Relaxed structures from a DFT study of interstitial B in Al2O3 (R-3c)

They can include metastable forms and reference structures, such as a clean host or a free molecule. Learned potentials proposed many of the starting structures, and made any amorphous part.

A periodic cell (Al32BO48, charge +3), relaxed in r2SCAN:
81
Lattice="-4.7595 -8.2436 0 -9.5189 0 0 -4.7595 -2.7479 -8.6638" pbc="T T T"
Al -9.525 -8.283 -8.429
Al -11.922 -4.146 -8.427
Al -7.147 -4.126 -8.421
Al -14.259 -8.242 -8.331
O -13.329 -9.605 -7.58
O -8.583 -9.636 -7.561
O -15.909 -8.428 -7.563
O -11.171 -8.368 -7.593
O -13.564 -6.755 -7.562
O -8.756 -6.773 -7.618
O -11.013 -5.54 -7.635
O -6.254 -5.497 -7.551
O -13.556 -4.252 -7.595
O -8.832 -4.239 -7.601
O -6.423 -2.651 -7.579
O -11.153 -2.714 -7.525
Al -7.099 -6.947 -6.822
Al -4.754 -2.767 -6.761
Al -9.461 -2.707 -6.809
Al -11.924 -6.902 -6.741
Al -9.592 -5.583 -6.494
Al -11.877 -9.613 -6.265
Al -14.255 -5.496 -6.263
Al -16.663 -9.652 -6.236
O -10.45 -6.907 -5.493
O -15.003 -9.799 -5.417
O -10.234 -9.752 -5.417
O -12.631 -8.147 -5.411
O -7.869 -8.068 -5.417
O -15.228 -6.856 -5.435
O -12.616 -5.616 -5.398
O -5.416 -4.002 -5.435
O -12.779 -2.764 -5.376
O -8.078 -2.746 -5.41
O -7.971 -5.426 -5.339
O -10.091 -4.394 -5.14
Al -14.27 -8.237 -4.579
Al -9.552 -8.246 -4.64
Al -6.972 -3.98 -4.609
Al -11.936 -4.17 -4.49
B -9.008 -5.199 -4.325
Al -11.917 -6.883 -4.077
Al -7.052 -6.871 -4.112
Al -9.539 -2.657 -4.071
Al -4.701 -2.697 -4.081
O -8.906 -6.521 -3.546
O -6.225 -8.243 -3.264
O -13.569 -6.986 -3.256
O -6.423 -5.351 -3.277
O -8.685 -4.179 -3.308
O -6.407 -2.845 -3.258
O -4.017 -1.143 -3.259
O -10.934 -8.219 -3.241
O -3.855 -4.097 -3.217
O -11.162 -2.875 -3.244
O -8.793 -1.244 -3.245
O -11.228 -5.416 -3.15
Al -4.76 -5.508 -2.409
Al -7.16 -1.373 -2.414
Al -2.369 -1.361 -2.407
Al -9.662 -5.521 -2.163
Al -14.28 -8.241 -1.908
Al -7.117 -4.154 -1.892
Al -11.946 -4.117 -1.881
Al -9.582 -8.345 -1.845
O -12.624 -8.375 -1.078
O -7.9 -8.32 -1.122
O -5.502 -6.766 -1.093
O -12.832 -5.515 -1.056
O -8.097 -5.5 -1.087
O -5.488 -4.264 -1.093
O -7.914 -2.678 -1.139
O -3.128 -2.607 -1.101
O -10.462 -1.373 -1.085
O -5.729 -1.434 -1.093
O -10.242 -6.831 -1.035
O -10.302 -4.244 -1.011
Al -4.772 -2.78 -0.331
Al -11.92 -6.9 -0.224
Al -7.138 -6.875 -0.25
Al -9.534 -2.739 -0.24

A periodic cell (Al32BO48, charge +1), relaxed in r2SCAN:
81
Lattice="-4.7595 -8.2436 0 -9.5189 0 0 -4.7595 -2.7479 -8.6638" pbc="T T T"
Al -14.261 -8.249 -8.488
Al -9.525 -8.268 -8.422
Al -11.907 -4.14 -8.424
Al -7.136 -4.132 -8.415
O -13.339 -9.595 -7.639
O -8.58 -9.639 -7.573
O -15.896 -8.419 -7.607
O -11.171 -8.347 -7.593
O -13.572 -6.766 -7.603
O -8.767 -6.771 -7.558
O -10.985 -5.512 -7.577
O -6.257 -5.512 -7.553
O -13.561 -4.253 -7.604
O -8.802 -4.259 -7.555
O -6.394 -2.637 -7.602
O -11.148 -2.697 -7.528
Al -7.091 -6.977 -6.815
Al -4.752 -2.76 -6.761
Al -9.447 -2.705 -6.803
Al -11.931 -6.876 -6.747
Al -9.559 -5.569 -6.352
Al -16.665 -9.653 -6.254
Al -11.862 -9.578 -6.302
Al -14.283 -5.492 -6.288
O -8.046 -2.674 -5.508
O -15.007 -9.715 -5.436
O -10.219 -9.735 -5.437
O -12.664 -8.124 -5.443
O -7.864 -8.1 -5.444
O -10.454 -6.896 -5.417
O -15.278 -6.819 -5.428
O -12.641 -5.614 -5.437
O -5.45 -4 -5.448
O -12.778 -2.787 -5.407
O -10.126 -4.151 -5.183
O -8.08 -5.43 -5.15
Al -9.514 -8.267 -4.563
Al -14.313 -8.175 -4.588
Al -7.016 -3.924 -4.601
Al -11.938 -4.185 -4.491
Al -11.95 -6.924 -4.101
B -9.126 -4.861 -4.127
Al -4.698 -2.74 -4.096
Al -9.562 -2.541 -4.097
Al -7.161 -6.868 -4.035
O -8.443 -3.779 -3.407
O -10.982 -8.268 -3.26
O -6.223 -8.267 -3.262
O -13.611 -6.972 -3.273
O -6.431 -5.347 -3.254
O -8.774 -1.18 -3.254
O -8.738 -7.21 -3.177
O -3.872 -4.112 -3.229
O -11.159 -2.883 -3.244
O -6.317 -2.809 -3.25
O -4.002 -1.331 -3.24
O -11.431 -5.489 -3.141
Al -9.705 -5.751 -2.453
Al -4.775 -5.493 -2.407
Al -7.132 -1.378 -2.411
Al -2.371 -1.4 -2.398
Al -9.494 -8.35 -1.912
Al -14.282 -8.242 -1.926
Al -11.929 -4.153 -1.887
Al -7.145 -4.143 -1.928
O -12.629 -8.369 -1.076
O -7.861 -8.409 -1.052
O -10.264 -6.853 -1.072
O -5.502 -6.768 -1.094
O -8.087 -5.517 -1.144
O -10.267 -4.274 -1.099
O -5.502 -4.246 -1.069
O -7.869 -2.654 -1.11
O -3.106 -2.661 -1.062
O -10.435 -1.398 -1.095
O -5.692 -1.404 -1.065
O -12.855 -5.509 -1.03
Al -7.149 -6.881 -0.281
Al -9.521 -2.776 -0.28
Al -4.76 -2.768 -0.275
Al -11.911 -6.9 -0.24

A periodic cell (Al32BO48, charge -1), relaxed in r2SCAN:
81
Lattice="-4.7595 -8.2436 0 -9.5189 0 0 -4.7595 -2.7479 -8.6638" pbc="T T T"
Al -14.267 -8.257 -8.409
Al -9.494 -8.234 -8.43
Al -11.887 -4.131 -8.385
Al -7.072 -4.121 -8.287
O -6.181 -5.63 -7.651
O -6.368 -2.499 -7.722
O -13.359 -9.616 -7.56
O -8.584 -9.609 -7.576
O -15.918 -8.38 -7.572
O -11.139 -8.332 -7.598
O -13.468 -6.811 -7.572
O -8.771 -6.756 -7.566
O -10.933 -5.495 -7.563
O -13.536 -4.222 -7.6
O -11.16 -2.642 -7.57
O -8.757 -4.216 -7.514
Al -4.762 -2.723 -6.751
Al -11.796 -6.909 -6.719
Al -7.126 -6.89 -6.723
Al -9.537 -2.733 -6.692
Al -11.893 -9.651 -6.25
Al -16.667 -9.619 -6.24
Al -14.123 -5.737 -6.237
Al -9.508 -5.5 -6.214
O -6.293 -3.856 -6.002
O -15.061 -9.728 -5.377
O -10.252 -9.722 -5.41
O -12.607 -8.165 -5.394
O -7.879 -8.158 -5.398
O -15.216 -7.016 -5.429
O -10.375 -6.922 -5.403
O -12.445 -5.702 -5.421
O -10.265 -4.02 -5.379
O -12.794 -2.756 -5.432
O -7.908 -5.651 -5.349
O -8.2 -2.643 -5.329
B -5.26 -4.279 -5.156
Al -9.5 -8.28 -4.554
Al -11.937 -4.141 -4.554
Al -14.266 -8.28 -4.543
Al -7.301 -4.034 -4.513
Al -11.857 -6.884 -4.081
Al -7.137 -6.876 -4.086
Al -9.59 -2.716 -4.052
Al -4.791 -2.762 -3.923
O -13.535 -6.967 -3.259
O -6.418 -5.358 -3.251
O -10.969 -8.246 -3.216
O -6.228 -8.233 -3.204
O -8.78 -6.992 -3.218
O -11.139 -5.402 -3.223
O -8.637 -4.098 -3.214
O -11.173 -2.839 -3.193
O -4.033 -1.267 -3.201
O -8.821 -1.239 -3.198
O -3.733 -4.113 -3.112
O -6.498 -2.797 -3.149
Al -9.51 -5.506 -2.39
Al -4.738 -5.48 -2.419
Al -2.381 -1.363 -2.326
Al -7.172 -1.33 -2.349
Al -14.292 -8.221 -1.906
Al -9.511 -8.241 -1.897
Al -11.867 -4.116 -1.869
Al -7.131 -4.087 -1.884
O -12.625 -8.334 -1.074
O -7.875 -8.343 -1.067
O -10.235 -6.761 -1.061
O -5.472 -6.712 -1.119
O -8.044 -5.49 -1.086
O -10.211 -4.249 -1.067
O -5.468 -4.205 -1.074
O -12.793 -5.5 -1.042
O -7.873 -2.628 -1.03
O -3.089 -2.618 -1.027
O -10.431 -1.36 -1.05
O -5.673 -1.359 -1.038
Al -7.125 -6.85 -0.266
Al -11.884 -6.871 -0.214
Al -9.517 -2.739 -0.212
Al -4.727 -2.728 -0.201

A periodic cell (Al32BO48, charge -3), relaxed in r2SCAN:
81
Lattice="-4.7595 -8.2436 0 -9.5189 0 0 -4.7595 -2.7479 -8.6638" pbc="T T T"
Al -14.277 -8.186 -8.397
Al -9.538 -8.158 -8.433
Al -7.151 -4.096 -8.441
Al -12.006 -4.054 -8.129
O -13.88 -4.101 -7.854
O -8.641 -9.503 -7.745
O -11.026 -2.522 -7.715
O -13.358 -9.564 -7.575
O -15.908 -8.292 -7.554
O -11.187 -8.315 -7.585
O -8.771 -6.719 -7.571
O -10.933 -5.553 -7.587
O -6.284 -5.495 -7.634
O -8.788 -4.201 -7.577
O -6.471 -2.579 -7.591
O -13.53 -6.678 -7.542
Al -4.778 -2.561 -6.806
Al -11.895 -6.872 -6.654
Al -7.108 -6.804 -6.717
Al -9.513 -2.722 -6.72
O -12.311 -4.078 -6.354
Al -11.934 -9.609 -6.244
Al -16.572 -9.517 -6.211
Al -9.501 -5.492 -6.25
Al -14.143 -5.33 -6.24
B -12.773 -2.812 -5.572
O -14.878 -9.667 -5.411
O -10.35 -9.632 -5.428
O -12.618 -8.182 -5.379
O -7.869 -8.039 -5.416
O -10.419 -6.866 -5.386
O -15.19 -6.836 -5.407
O -7.879 -5.587 -5.39
O -5.617 -4.102 -5.386
O -8.039 -2.738 -5.4
O -10.097 -4.019 -5.341
O -12.697 -5.861 -5.185
Al -9.507 -8.279 -4.576
Al -14.258 -8.192 -4.557
Al -11.837 -4.2 -4.604
Al -7.165 -4.111 -4.541
Al -4.685 -2.878 -4.169
Al -7.139 -6.85 -4.1
Al -9.512 -2.721 -4.073
Al -11.893 -6.922 -4.004
O -6.231 -8.243 -3.279
O -4.036 -1.247 -3.267
O -10.972 -8.247 -3.199
O -13.561 -7.033 -3.165
O -8.785 -6.964 -3.233
O -11.146 -5.396 -3.229
O -6.434 -5.402 -3.198
O -8.584 -4.111 -3.211
O -6.397 -2.866 -3.226
O -8.77 -1.271 -3.198
O -3.879 -4.187 -3.106
O -11.09 -2.886 -3.142
Al -2.397 -1.389 -2.458
Al -9.514 -5.486 -2.383
Al -4.779 -5.53 -2.369
Al -7.119 -1.39 -2.308
Al -14.28 -8.26 -1.899
Al -9.529 -8.236 -1.918
Al -11.927 -4.105 -1.931
Al -7.136 -4.098 -1.908
O -10.529 -1.355 -1.158
O -12.62 -8.343 -1.069
O -7.896 -8.319 -1.08
O -5.532 -6.755 -1.099
O -10.242 -6.711 -1.101
O -12.803 -5.475 -1.081
O -8.068 -5.464 -1.056
O -10.253 -4.225 -1.056
O -7.881 -2.643 -1.054
O -3.148 -2.612 -1.087
O -5.66 -1.372 -1.092
O -5.507 -4.229 -1.048
Al -9.579 -2.704 -0.274
Al -11.903 -6.848 -0.233
Al -7.158 -6.844 -0.228
Al -4.788 -2.708 -0.232

A periodic cell (Al32BO48, atomic moments summing to 0.7 μB), relaxed in r2SCAN:
81
Lattice="-4.7595 -8.2436 0 -9.5189 0 0 -4.7595 -2.7479 -8.6638" pbc="T T T"
Al -14.266 -8.268 -8.415
Al -9.494 -8.233 -8.428
Al -11.89 -4.128 -8.394
Al -7.105 -4.124 -8.363
O -6.382 -2.561 -7.657
O -13.351 -9.621 -7.561
O -8.58 -9.605 -7.575
O -15.915 -8.371 -7.57
O -11.133 -8.36 -7.581
O -13.462 -6.817 -7.598
O -8.774 -6.756 -7.57
O -6.177 -5.587 -7.63
O -10.944 -5.499 -7.57
O -13.545 -4.244 -7.556
O -11.168 -2.643 -7.563
O -8.759 -4.222 -7.524
Al -4.744 -2.701 -6.765
Al -11.798 -6.915 -6.726
Al -7.132 -6.883 -6.731
Al -9.534 -2.737 -6.705
Al -14.115 -5.727 -6.312
Al -16.658 -9.612 -6.239
Al -11.901 -9.638 -6.237
Al -9.524 -5.501 -6.231
O -6.232 -3.929 -5.846
O -10.242 -9.756 -5.389
O -15.051 -9.715 -5.381
O -12.613 -8.155 -5.396
O -7.872 -8.149 -5.398
O -15.204 -6.954 -5.435
O -10.393 -6.917 -5.409
O -12.48 -5.688 -5.43
O -7.933 -5.651 -5.351
O -10.265 -4.013 -5.387
O -12.813 -2.747 -5.405
O -8.185 -2.663 -5.347
B -5.244 -4.322 -5.085
Al -9.504 -8.259 -4.555
Al -14.269 -8.256 -4.548
Al -11.921 -4.143 -4.55
Al -7.398 -4.079 -4.489
Al -11.864 -6.883 -4.08
Al -7.145 -6.878 -4.087
Al -9.598 -2.693 -4.059
Al -4.726 -2.705 -3.921
O -13.537 -6.959 -3.257
O -6.415 -5.346 -3.277
O -10.967 -8.251 -3.224
O -6.218 -8.222 -3.218
O -8.783 -6.982 -3.218
O -11.153 -5.395 -3.229
O -8.662 -4.087 -3.194
O -11.178 -2.834 -3.202
O -6.46 -2.832 -3.193
O -8.808 -1.236 -3.21
O -4.011 -1.234 -3.196
O -3.749 -4.093 -3.111
Al -9.524 -5.508 -2.383
Al -4.737 -5.479 -2.401
Al -7.155 -1.349 -2.367
Al -2.363 -1.351 -2.345
Al -14.275 -8.22 -1.912
Al -9.507 -8.235 -1.893
Al -11.873 -4.113 -1.87
Al -7.127 -4.095 -1.876
O -12.624 -8.344 -1.064
O -7.862 -8.347 -1.06
O -10.237 -6.763 -1.06
O -5.473 -6.727 -1.105
O -8.039 -5.497 -1.086
O -10.223 -4.249 -1.065
O -5.473 -4.216 -1.07
O -10.424 -1.357 -1.061
O -5.669 -1.367 -1.052
O -12.798 -5.499 -1.047
O -7.869 -2.625 -1.045
O -3.089 -2.614 -1.032
Al -11.884 -6.87 -0.218
Al -7.119 -6.861 -0.245
Al -9.522 -2.744 -0.245
Al -4.735 -2.734 -0.207

A periodic cell (Al32BO48, charge +2, atomic moments summing to 0.7 μB), relaxed in r2SCAN:
81
Lattice="-4.7595 -8.2436 0 -9.5189 0 0 -4.7595 -2.7479 -8.6638" pbc="T T T"
Al -14.264 -8.255 -8.423
Al -9.519 -8.278 -8.429
Al -11.91 -4.136 -8.425
Al -7.137 -4.131 -8.417
O -13.332 -9.606 -7.605
O -8.58 -9.636 -7.571
O -15.901 -8.421 -7.589
O -11.169 -8.358 -7.594
O -13.576 -6.768 -7.585
O -8.753 -6.783 -7.595
O -11.001 -5.534 -7.616
O -6.258 -5.511 -7.552
O -13.559 -4.255 -7.595
O -8.811 -4.26 -7.572
O -6.408 -2.646 -7.579
O -11.149 -2.701 -7.525
Al -7.09 -6.971 -6.815
Al -4.753 -2.759 -6.757
Al -9.458 -2.714 -6.799
Al -11.937 -6.895 -6.747
Al -9.581 -5.607 -6.454
Al -11.87 -9.6 -6.271
Al -14.279 -5.491 -6.276
Al -16.666 -9.649 -6.248
O -15.005 -9.732 -5.427
O -10.229 -9.738 -5.417
O -12.65 -8.131 -5.431
O -7.865 -8.089 -5.432
O -10.447 -6.894 -5.443
O -15.273 -6.821 -5.418
O -12.631 -5.613 -5.423
O -5.452 -4.003 -5.432
O -12.793 -2.774 -5.402
O -8.069 -2.714 -5.428
O -8.094 -5.44 -5.211
O -10.149 -4.189 -5.243
Al -9.52 -8.25 -4.572
Al -14.291 -8.182 -4.584
Al -7.014 -3.981 -4.575
Al -11.958 -4.16 -4.507
B -9.183 -4.91 -4.359
Al -11.918 -6.897 -4.095
Al -4.718 -2.723 -4.088
Al -9.558 -2.551 -4.075
Al -7.134 -6.895 -4.038
O -6.209 -8.265 -3.256
O -10.971 -8.248 -3.257
O -13.578 -6.968 -3.267
O -6.445 -5.351 -3.26
O -8.633 -4.005 -3.341
O -11.166 -2.872 -3.256
O -8.759 -7.063 -3.195
O -11.281 -5.429 -3.177
O -3.861 -4.113 -3.231
O -6.39 -2.844 -3.244
O -4.012 -1.276 -3.247
O -8.768 -1.202 -3.24
Al -4.766 -5.502 -2.41
Al -7.129 -1.363 -2.403
Al -2.373 -1.387 -2.395
Al -9.617 -5.628 -2.335
Al -9.505 -8.297 -1.917
Al -14.276 -8.245 -1.912
Al -11.92 -4.141 -1.891
Al -7.111 -4.142 -1.889
O -12.625 -8.371 -1.071
O -7.866 -8.385 -1.064
O -10.249 -6.821 -1.054
O -5.498 -6.766 -1.094
O -12.833 -5.516 -1.058
O -8.083 -5.504 -1.121
O -10.256 -4.267 -1.089
O -5.48 -4.251 -1.082
O -7.881 -2.664 -1.119
O -3.102 -2.648 -1.082
O -10.438 -1.394 -1.087
O -5.691 -1.394 -1.088
Al -7.138 -6.885 -0.257
Al -9.521 -2.765 -0.261
Al -4.755 -2.757 -0.323
Al -11.904 -6.899 -0.238

A periodic cell (Al32BO48, charge +3), relaxed in r2SCAN:
81
Lattice="-4.7595 -8.2436 0 -9.5189 0 0 -4.7595 -2.7479 -8.6638" pbc="T T T"
Al -14.28 -8.203 -8.439
Al -9.49 -8.239 -8.439
Al -7.159 -4.127 -8.441
O -13.351 -9.588 -7.628
O -11.153 -8.352 -7.628
O -15.924 -8.347 -7.58
O -8.793 -6.744 -7.579
O -6.212 -5.478 -7.579
O -6.425 -2.629 -7.629
O -8.614 -9.625 -7.545
O -13.52 -6.751 -7.544
O -10.969 -5.492 -7.513
O -13.558 -4.22 -7.514
O -8.795 -4.194 -7.544
O -11.162 -2.612 -7.513
Al -11.896 -4.108 -6.855
Al -11.857 -6.915 -6.767
Al -7.136 -6.857 -6.761
Al -9.485 -2.672 -6.767
Al -4.827 -2.74 -6.769
Al -11.896 -9.604 -6.5
Al -16.644 -9.545 -6.255
Al -14.332 -5.503 -6.257
Al -9.47 -5.522 -6.256
O -12.579 -5.493 -5.478
O -10.358 -4.012 -5.478
O -12.753 -2.824 -5.477
O -14.998 -9.727 -5.419
O -10.357 -9.704 -5.358
O -12.581 -8.225 -5.358
O -7.864 -8.115 -5.418
O -15.205 -6.856 -5.418
O -10.451 -6.857 -5.418
O -7.861 -5.6 -5.417
O -5.479 -3.987 -5.419
O -7.992 -2.645 -5.358
Al -14.334 -8.211 -4.58
Al -9.471 -8.191 -4.58
Al -7.124 -4.167 -4.582
Al -11.896 -4.108 -4.338
Al -7.137 -6.857 -4.075
Al -11.858 -6.798 -4.068
Al -4.727 -2.796 -4.069
Al -9.586 -2.729 -4.069
Al -7.136 -1.359 -3.979
O -10.968 -8.219 -3.322
O -6.212 -8.235 -3.257
O -13.52 -6.961 -3.291
O -8.793 -6.967 -3.257
O -6.406 -5.366 -3.258
O -8.614 -4.087 -3.291
O -6.403 -2.855 -3.323
O -4.038 -1.275 -3.29
O -8.799 -1.249 -3.322
O -11.155 -5.359 -3.209
O -3.832 -4.125 -3.209
O -11.184 -2.839 -3.208
Al -9.491 -5.474 -2.396
Al -4.763 -5.509 -2.397
Al -2.398 -1.342 -2.396
Al -14.238 -8.274 -1.96
Al -9.576 -8.241 -1.96
Al -7.118 -4.053 -1.962
Al -11.898 -4.109 -1.782
O -12.59 -8.404 -1.085
O -7.906 -8.356 -1.117
O -10.254 -6.758 -1.087
O -5.456 -6.771 -1.118
O -12.811 -5.523 -1.054
O -8.052 -5.441 -1.118
O -10.215 -4.194 -1.053
O -5.495 -4.209 -1.087
O -7.831 -2.561 -1.087
O -3.147 -2.611 -1.054
O -10.423 -1.361 -1.087
B -7.138 -1.362 -1.085
O -5.752 -1.361 -1.085
Al -7.138 -6.857 -0.391
Al -11.876 -6.911 -0.211
Al -9.481 -2.688 -0.214
Al -4.817 -2.726 -0.212

A periodic cell (Al32BO48, charge +2, atomic moments summing to 0.7 μB), relaxed in r2SCAN:
81
Lattice="-4.7595 -8.2436 0 -9.5189 0 0 -4.7595 -2.7479 -8.6638" pbc="T T T"
Al -11.844 -4.134 -8.479
Al -14.281 -8.266 -8.449
Al -9.48 -8.27 -8.358
Al -7.16 -4.131 -8.439
O -6.279 -5.535 -7.77
O -8.596 -9.666 -7.589
O -13.351 -9.605 -7.592
O -15.912 -8.361 -7.593
O -11.138 -8.406 -7.601
O -8.78 -6.768 -7.586
O -13.44 -6.68 -7.588
O -10.961 -5.522 -7.605
O -13.487 -4.291 -7.57
O -8.798 -4.237 -7.607
O -11.174 -2.651 -7.613
O -6.407 -2.664 -7.588
Al -11.766 -6.957 -6.772
Al -7.058 -6.814 -6.786
Al -9.532 -2.752 -6.77
B -13.59 -5.477 -6.749
Al -4.786 -2.79 -6.711
Al -16.684 -9.617 -6.278
Al -11.906 -9.64 -6.275
Al -9.482 -5.497 -6.284
O -12.611 -5.527 -5.557
O -15.037 -9.766 -5.435
O -10.269 -9.718 -5.422
O -7.896 -8.152 -5.434
O -12.618 -8.111 -5.439
O -15.254 -6.962 -5.37
O -10.44 -6.87 -5.424
O -7.851 -5.609 -5.429
O -10.23 -4.023 -5.435
O -12.844 -2.76 -5.426
O -8.095 -2.723 -5.423
O -5.573 -3.931 -5.341
Al -14.395 -5.497 -4.758
Al -14.295 -8.324 -4.617
Al -9.514 -8.261 -4.593
Al -11.844 -4.059 -4.6
Al -7.234 -4.085 -4.587
Al -7.195 -6.957 -4.121
Al -11.833 -6.924 -4.092
Al -9.531 -2.749 -4.109
Al -4.821 -2.691 -4.085
O -13.582 -6.825 -3.433
O -6.299 -5.436 -3.373
O -3.942 -4.234 -3.398
O -10.979 -8.262 -3.253
O -8.803 -6.991 -3.261
O -11.194 -5.389 -3.296
O -8.593 -4.135 -3.26
O -11.189 -2.887 -3.264
O -4.045 -1.264 -3.263
O -8.803 -1.23 -3.278
O -6.221 -8.269 -3.243
O -6.45 -2.863 -3.219
Al -9.518 -5.518 -2.43
Al -7.162 -1.367 -2.417
Al -2.409 -1.394 -2.419
Al -4.77 -5.505 -2.24
Al -14.328 -8.291 -1.929
Al -9.524 -8.26 -1.929
Al -11.872 -4.149 -1.929
Al -7.167 -4.076 -1.903
O -3.163 -2.678 -1.185
O -7.878 -8.372 -1.091
O -12.654 -8.343 -1.131
O -10.249 -6.77 -1.107
O -5.475 -6.787 -1.102
O -12.816 -5.503 -1.091
O -8.035 -5.498 -1.102
O -10.223 -4.277 -1.119
O -5.509 -4.255 -1.086
O -7.916 -2.615 -1.089
O -10.468 -1.385 -1.12
O -5.694 -1.391 -1.101
Al -7.134 -6.895 -0.258
Al -9.616 -2.756 -0.313
Al -4.748 -2.768 -0.259
Al -11.889 -6.892 -0.25

A periodic cell (Al32BO48, charge +1), relaxed in r2SCAN:
81
Lattice="-4.7595 -8.2436 0 -9.5189 0 0 -4.7595 -2.7479 -8.6638" pbc="T T T"
Al -14.287 -8.265 -8.419
Al -9.516 -8.255 -8.417
Al -11.923 -4.151 -8.358
Al -7.138 -4.119 -8.416
O -13.36 -9.63 -7.57
O -15.928 -8.386 -7.583
O -11.176 -8.355 -7.602
O -13.553 -6.794 -7.583
O -8.779 -6.776 -7.593
O -10.96 -5.514 -7.599
O -6.228 -5.521 -7.592
O -13.577 -4.259 -7.564
O -8.783 -4.249 -7.604
O -11.173 -2.664 -7.565
O -8.594 -9.638 -7.542
O -6.401 -2.652 -7.532
Al -11.882 -6.887 -6.755
Al -7.122 -6.899 -6.748
Al -9.505 -2.769 -6.738
Al -4.763 -2.763 -6.707
Al -11.917 -9.611 -6.268
Al -14.242 -5.589 -6.295
Al -9.479 -5.506 -6.301
Al -16.657 -9.668 -6.24
O -12.583 -5.685 -5.463
O -15.019 -9.771 -5.398
O -10.264 -9.602 -5.44
O -12.638 -8.166 -5.399
O -7.825 -8.143 -5.433
O -15.184 -6.902 -5.411
O -10.428 -6.853 -5.44
O -7.84 -5.622 -5.429
O -5.399 -4.143 -5.377
O -10.188 -4.044 -5.439
O -12.809 -2.954 -5.421
O -8.038 -2.762 -5.411
Al -14.297 -8.276 -4.557
Al -9.425 -8.082 -4.637
Al -11.758 -4.263 -4.602
Al -7.153 -4.141 -4.543
B -4.417 -3.515 -4.366
Al -11.922 -6.939 -4.099
Al -7.107 -6.851 -4.083
Al -9.516 -2.768 -4.079
Al -5.321 -1.991 -3.716
O -13.273 -4.409 -3.426
O -10.981 -8.374 -3.258
O -8.789 -6.912 -3.273
O -11.137 -5.471 -3.256
O -11.192 -2.916 -3.265
O -6.239 -8.235 -3.232
O -13.554 -7.036 -3.229
O -6.413 -5.358 -3.242
O -8.65 -4.157 -3.245
O -6.737 -2.796 -3.16
O -8.879 -1.268 -3.211
O -3.962 -1.027 -3.203
Al -9.523 -5.499 -2.399
Al -4.775 -5.545 -2.396
Al -2.374 -1.4 -2.41
Al -7.33 -1.342 -2.262
Al -14.346 -8.239 -1.911
Al -9.484 -8.199 -1.873
Al -11.89 -4.16 -1.944
Al -7.19 -4.119 -1.891
O -3.145 -2.665 -1.155
O -10.264 -6.774 -1.075
O -5.503 -6.76 -1.066
O -12.833 -5.513 -1.09
O -8.078 -5.508 -1.072
O -10.264 -4.255 -1.082
O -5.487 -4.229 -1.13
O -10.473 -1.391 -1.075
O -5.695 -1.384 -1.115
O -12.681 -8.352 -1.04
O -7.857 -8.348 -1.028
O -7.916 -2.644 -1.004
Al -4.766 -2.758 -0.269
Al -11.907 -6.877 -0.22
Al -7.144 -6.864 -0.222
Al -9.563 -2.766 -0.228

A periodic cell (Al32BO48, atomic moments summing to 0.7 μB), relaxed in r2SCAN:
81
Lattice="-4.7595 -8.2436 0 -9.5189 0 0 -4.7595 -2.7479 -8.6638" pbc="T T T"
Al -14.304 -8.251 -8.385
Al -9.523 -8.24 -8.367
Al -11.916 -4.128 -8.412
Al -7.136 -4.133 -8.419
O -8.594 -9.677 -7.607
O -13.345 -9.628 -7.589
O -13.584 -6.767 -7.559
O -8.815 -6.7 -7.627
O -11.003 -5.482 -7.58
O -6.251 -5.518 -7.56
O -13.577 -4.26 -7.591
O -8.783 -4.239 -7.591
O -11.123 -2.679 -7.58
O -6.423 -2.641 -7.589
O -15.952 -8.378 -7.515
O -11.178 -8.338 -7.532
Al -4.774 -2.765 -6.76
Al -7.201 -6.88 -6.707
Al -11.947 -6.849 -6.72
Al -9.449 -2.789 -6.736
Al -16.517 -9.815 -6.238
Al -11.937 -9.623 -6.246
Al -14.337 -5.511 -6.237
Al -9.54 -5.507 -6.248
O -8.486 -8.001 -5.687
O -12.865 -2.902 -5.482
O -14.828 -9.813 -5.448
O -10.331 -9.766 -5.39
O -12.665 -8.132 -5.383
O -15.259 -6.896 -5.376
O -10.596 -6.77 -5.383
O -12.714 -5.606 -5.385
O -7.893 -5.623 -5.372
O -10.25 -4.033 -5.403
O -5.532 -4.037 -5.41
O -8.021 -2.804 -5.42
B -7.693 -8.713 -4.757
Al -9.835 -8.174 -4.579
Al -11.907 -4.143 -4.564
Al -7.147 -4.14 -4.554
Al -14.327 -8.277 -4.537
Al -12.001 -6.808 -4.065
Al -9.491 -2.756 -4.091
Al -4.774 -2.78 -4.149
Al -7.125 -6.835 -3.931
O -3.924 -1.171 -3.488
O -11.161 -2.84 -3.26
O -11.032 -8.212 -3.217
O -13.558 -6.945 -3.193
O -8.865 -6.929 -3.19
O -11.206 -5.353 -3.221
O -6.409 -5.355 -3.196
O -8.596 -4.112 -3.221
O -3.854 -4.093 -3.224
O -6.392 -2.848 -3.233
O -8.774 -1.271 -3.224
O -6.1 -8.184 -3.063
Al -9.553 -5.448 -2.37
Al -7.142 -1.385 -2.392
Al -2.32 -1.349 -2.394
Al -4.759 -5.467 -2.347
Al -14.245 -8.221 -1.851
Al -9.533 -8.156 -1.889
Al -11.916 -4.097 -1.916
Al -7.142 -4.109 -1.899
O -12.607 -8.359 -1.054
O -7.876 -8.342 -1.103
O -12.822 -5.468 -1.05
O -8.073 -5.479 -1.053
O -10.266 -4.218 -1.063
O -5.502 -4.217 -1.063
O -7.866 -2.633 -1.063
O -3.121 -2.595 -1.124
O -5.646 -1.359 -1.13
O -10.28 -6.727 -1.033
O -5.481 -6.726 -1.021
O -10.434 -1.38 -1.041
Al -11.925 -6.851 -0.203
Al -7.14 -6.857 -0.222
Al -9.526 -2.753 -0.215
Al -4.762 -2.733 -0.25
